Relaxed structures: Pb4S3Te

In Pb4S3Te, every Pb atom was replaced by Ge, Cd or Sn. Each began in the structure of Pb4S3Te, and the atoms and the lattice relaxed within its symmetry.

Pb4S3Te (Amm2), relaxed in r2SCAN (VASP):
{"group": "Amm2", "cell": {"a": 4.319, "b": 12.248, "c": 8.754}, "sites": [["Pb", "2a", 0, 0, 0.4656], ["Pb", "2a", 0, 0, 0.9993], ["Pb", "4e", 0.5, 0.2422, 0.2136], ["S", "2b", 0.5, 0, 0.2387], ["S", "4d", 0, 0.2495, 0.9956], ["Te", "2b", 0.5, 0, 0.7383]]}

Ge4S3Te (Amm2), unstable to distortion according to a learned potential, relaxed in PBEsol (VASP):
{"group": "Amm2", "cell": {"a": 3.855, "b": 11.026, "c": 7.961}, "sites": [["Ge", "2a", 0, 0, 0.4574], ["Ge", "2a", 0, 0, 0.9941], ["Ge", "4e", 0.5, 0.242, 0.2067], ["S", "2b", 0.5, 0, 0.2489], ["S", "4d", 0, 0.2489, 0.001], ["Te", "2b", 0.5, 0, 0.7445]]}

Ge4S3Te (Amm2), unstable to distortion according to a learned potential, relaxed in LDA (GPAW) (doubtful: it relaxed to a cell whose proportions differ from the given one's by over 8%):
{"group": "Amm2", "cell": {"a": 3.828, "b": 10.911, "c": 7.841}, "sites": [["Ge", "2a", 0, 0, 0.4585], ["Ge", "2a", 0, 0, 0.995], ["Ge", "4e", 0.5, 0.2418, 0.2092], ["S", "2b", 0.5, 0, 0.2466], ["S", "4d", 0, 0.2489, 0.9992], ["Te", "2b", 0.5, 0, 0.7433]]}

Cd4S3Te (Cmmm), unstable to distortion according to a learned potential, relaxed in PBEsol (VASP):
{"group": "Cmmm", "cell": {"a": 7.932, "b": 11.176, "c": 3.902}, "sites": [["Cd", "4g", 0.2315, 0, 0], ["Cd", "4j", 0, 0.2421, 0.5], ["S", "2d", 0, 0, 0.5], ["S", "4e", 0.25, 0.25, 0], ["Te", "2c", 0, 0.5, 0.5]]}

Cd4S3Te (Cmmm), unstable to distortion according to a learned potential, relaxed in LDA (GPAW):
{"group": "Cmmm", "cell": {"a": 7.828, "b": 11.026, "c": 3.836}, "sites": [["Cd", "4g", 0.2314, 0, 0], ["Cd", "4j", 0, 0.2421, 0.5], ["S", "2d", 0, 0, 0.5], ["S", "4e", 0.25, 0.25, 0], ["Te", "2c", 0, 0.5, 0.5]]}

Sn4S3Te (Amm2), unstable to distortion according to a learned potential, relaxed in PBEsol (VASP):
{"group": "Amm2", "cell": {"a": 4.16, "b": 11.777, "c": 8.37}, "sites": [["S", "2b", 0.5, 0, 0.2372], ["S", "4d", 0, 0.2493, 0.994], ["Sn", "2a", 0, 0, 0.0006], ["Sn", "2a", 0, 0, 0.4637], ["Sn", "4e", 0.5, 0.2415, 0.217], ["Te", "2b", 0.5, 0, 0.7368]]}

Sn4S3Te (Amm2), unstable to distortion according to a learned potential, relaxed in LDA (GPAW):
{"group": "Amm2", "cell": {"a": 4.12, "b": 11.649, "c": 8.259}, "sites": [["S", "2b", 0.5, 0, 0.2368], ["S", "4d", 0, 0.2494, 0.9925], ["Sn", "2a", 0, 0, 0.0003], ["Sn", "2a", 0, 0, 0.4635], ["Sn", "4e", 0.5, 0.2416, 0.2192], ["Te", "2b", 0.5, 0, 0.7363]]}

Sn4S3Te (Amm2), held on the lattice of Pb4S3Te, relaxed in r2SCAN (VASP):
{"group": "Amm2", "cell": {"a": 4.32, "b": 12.248, "c": 8.752}, "sites": [["S", "2b", 0.5, 0, 0.2546], ["S", "4d", 0, 0.2485, 0.008], ["Sn", "2a", 0, 0, 0.4526], ["Sn", "2a", 0, 0, 0.9874], ["Sn", "4e", 0.5, 0.2429, 0.2015], ["Te", "2b", 0.5, 0, 0.7466]]}

Sn4S3Te (Amm2), held on the lattice of Pb4S3Te, relaxed in PBEsol (VASP):
{"group": "Amm2", "cell": {"a": 4.273, "b": 12.088, "c": 8.572}, "sites": [["S", "2b", 0.5, 0, 0.2436], ["S", "4d", 0, 0.2488, 0.002], ["Sn", "2a", 0, 0, 0.4598], ["Sn", "2a", 0, 0, 0.9963], ["Sn", "4e", 0.5, 0.2421, 0.2078], ["Te", "2b", 0.5, 0, 0.7409]]}

Sn4S3Te (Amm2), held on the lattice of Pb4S3Te, relaxed in LDA (GPAW):
{"group": "Amm2", "cell": {"a": 4.219, "b": 11.948, "c": 8.462}, "sites": [["S", "2b", 0.5, 0, 0.2426], ["S", "4d", 0, 0.249, 0.0007], ["Sn", "2a", 0, 0, 0.4601], ["Sn", "2a", 0, 0, 0.9964], ["Sn", "4e", 0.5, 0.2421, 0.2098], ["Te", "2b", 0.5, 0, 0.7401]]}
